AlB3N2As2 (Imm2)

This crystal was derived from AlB3N2P2 (Imm2; itself made from BN by substitution) by replacing P by As.

r2SCAN: meta-GGA DFT (VASP), gave the structure
PBE: plane-wave DFT (VASP), relaxed for itself
PET-OMat-S: machine-learned potential, relaxed for itself

Computing times, on virtual CPUs of a shared server
Method | k-points | One run
r2SCAN (VASP) | 12×12×12 | not given
r2SCAN (GPAW) | 12×12×12 | 41 min on 8 CPUs
PBE (VASP) | 12×12×12 | not given
SCAN (VASP) | 12×12×12 | not given
PET-OMat-S | n/a | under 1 s on 1 CPU
One run is the wall time to compute the 8-atom cell from scratch, at fixed geometry with those k-points, plus any analysis of its bands, orbitals and charges, which differs between methods.

The cell's proportions changed by 28% as it relaxed. A machine-learned potential finds that this structure, once disturbed, distorts and gains at least 112 meV per atom. The density of states is a broadened average over interpolated bands, and can be 20% or more from the value at the Fermi level itself.

data_AlB3N2As2
_symmetry_space_group_name_H-M 'Imm2'
_symmetry_Int_Tables_number 44
_cell_length_a 3.073
_cell_length_b 16.609
_cell_length_c 4.901
_cell_angle_alpha 90
_cell_angle_beta 90
_cell_angle_gamma 90
loop_
_atom_site_label
_atom_site_fract_x
_atom_site_fract_y
_atom_site_fract_z
B1 0 0.2378 0.0152
B2 0 0 0.3351
N1 0 0 0.625
N2 0.5 0 0.1898
Al1 0 0.5 0.3173
As1 0 0.31 0.3346

Property | r2SCAN | PBE | PET-OMat-S
Band gap (eV) | 0.33 | 0.00 | n/a
Formation energy (eV/atom) | −0.118 | −0.011 | −0.016
Volume per atom (Å³) | 15.63 | 16.33 | 17.06
Density of states within 0.4 eV of E_F (states/eV per atom) | n/a | 0.05 | n/a

In r2SCAN the gap is indirect; the valence edge is mainly As p and B p; the conduction edge is mainly B p. The tight-binding model GFN1-xTB has no result, as it relaxes the crystal to another structure.

At 0 K, PET-OMat-S finds it unstable against strain.